Relaxed structures: RhTe2

Films of RhTe2 with (100) faces were cut to different thicknesses. Each has the bulk's composition, and bare surfaces. The in-plane lattice was held at the bulk's, and all atoms relaxed.

RhTe2 (Pnnm), relaxed in PBEsol (Quantum ESPRESSO):
{"group": "Pnnm", "cell": {"a": 5.41, "b": 6.429, "c": 4.089}, "sites": [["Rh", "2a", 0, 0, 0], ["Te", "4g", 0.2237, 0.3666, 0]]}

The (100) surface of RhTe2 (Pnnm), 5.4 Å film, relaxed in PBEsol (Quantum ESPRESSO):
6
Lattice="6.4296 0 0 0 4.0891 0 0 0 18.1176" pbc="T T F"
Te 2.294 0 6.627
Rh 0.086 0 7.942
Te 4.05 0 8.86
Te 0.836 2.045 9.257
Rh 3.3 2.045 10.176
Te 5.508 2.045 11.491

The (100) surface of RhTe2 (Pnnm), 8.1 Å film, relaxed in PBEsol (Quantum ESPRESSO):
9
Lattice="6.4296 0 0 0 4.0891 0 0 0 20.8155" pbc="T T F"
Te 2.18 0 6.63
Rh 0.052 0 8.031
Te 4.019 0 8.836
Te 0.849 2.045 9.244
Rh 3.215 2.045 10.408
Te 5.58 2.045 11.571
Te 2.41 0 11.98
Rh 6.377 0 12.785
Te 4.249 0 14.185

The (100) surface of RhTe2 (Pnnm), 10.8 Å film, relaxed in PBEsol (Quantum ESPRESSO):
12
Lattice="6.4296 0 0 0 4.0891 0 0 0 23.5133" pbc="T T F"
Te 2.212 0 6.606
Rh 0.073 0 8.03
Te 4.048 0 8.85
Te 0.884 2.045 9.23
Rh 3.244 2.045 10.449
Te 5.613 2.045 11.588
Te 2.398 0 11.925
Rh 0.029 0 13.064
Te 4.099 0 14.283
Te 0.833 2.045 14.663
Rh 3.288 2.045 15.483
Te 5.427 2.045 16.908

The (100) surface of RhTe2 (Pnnm), 13.5 Å film, relaxed in PBEsol (Quantum ESPRESSO):
15
Lattice="6.4296 0 0 0 4.0891 0 0 0 26.2112" pbc="T T F"
Te 2.197 0 6.593
Rh 0.072 0 8.035
Te 4.051 0 8.858
Te 0.896 2.045 9.222
Rh 3.252 2.045 10.465
Te 5.617 2.045 11.586
Te 2.374 0 11.915
Rh 0 0 13.106
Te 4.055 0 14.297
Te 0.812 2.045 14.625
Rh 3.178 2.045 15.747
Te 5.534 2.045 16.99
Te 2.379 0 17.354
Rh 6.357 0 18.176
Te 4.233 0 19.618
